Computed properties of Ag2HgGeSeTe3 (Ama2)

This crystal was modelled from Ag2HgGeSeTe3 (Cm) by rearranging the Se and Te atoms into a pattern of space group Cc.

The geometry is from r2SCAN (VASP, 500 eV cutoff) under symmetry constraints. Single-point runs followed with the hybrid HSE06 (VASP). Values from PBEsol (VASP) and the machine-learned potential PET-OMat-S follow a separate relaxation.

Computing times, on virtual CPUs of a shared Intel Xeon server
Method | k-points | One run
r2SCAN (VASP) | 5×5×4 | not given
r2SCAN (GPAW) | 5×5×4 | 21 min on 8 CPUs
PBEsol (VASP) | 5×5×4 | not given
HSE06 (VASP) | 3×3×2 | not given
PET-OMat-S | n/a | under 1 s on 1 CPU
One run is the wall time to compute the 16-atom cell from scratch, at fixed geometry with those k-points, plus any analysis of its bands, orbitals and charges, which differs between methods.

Spin-orbit coupling is left out of the properties listed below, though the crystal holds Hg and Te.

data_Ag2HgGeSeTe3
_symmetry_space_group_name_H-M 'Ama2'
_symmetry_Int_Tables_number 40
_cell_length_a 8.938
_cell_length_b 8.808
_cell_length_c 12.531
_cell_angle_alpha 90
_cell_angle_beta 90
_cell_angle_gamma 90
loop_
_atom_site_label
_atom_site_fract_x
_atom_site_fract_y
_atom_site_fract_z
Ge1 0.25 0.2436 0.0014
Te1 0.5192 0.2427 0.3725
Ag1 0 0 0.7529
Ag2 0 0 0.2266
Se1 0.25 0.0201 0.113
Te2 0.25 0.4809 0.1273
Hg1 0.25 0.2482 0.4944

Hg has 1 Se at 2.82 and 3 Te at 2.85 to 2.88 Å; Ge has 1 Se at 2.42 and 3 Te at 2.62 Å.

Band gap (eV): r2SCAN gives 0.00, HSE06 gives 0.16, PBEsol gives 0.00
Formation energy (eV/atom): r2SCAN gives −0.146, PBEsol gives −0.076, PET-OMat-S gives −0.132
Volume per atom (Å³): r2SCAN gives 30.83, PBEsol gives 29.89, PET-OMat-S gives 31.83
Bulk modulus (GPa): PET-OMat-S gives 38

It has no band gap in r2SCAN.

At 0 K, PET-OMat-S finds no imaginary vibration in a supercell of 64 atoms. In r2SCAN another ordering, of space group Cm, lies 6 meV/atom lower.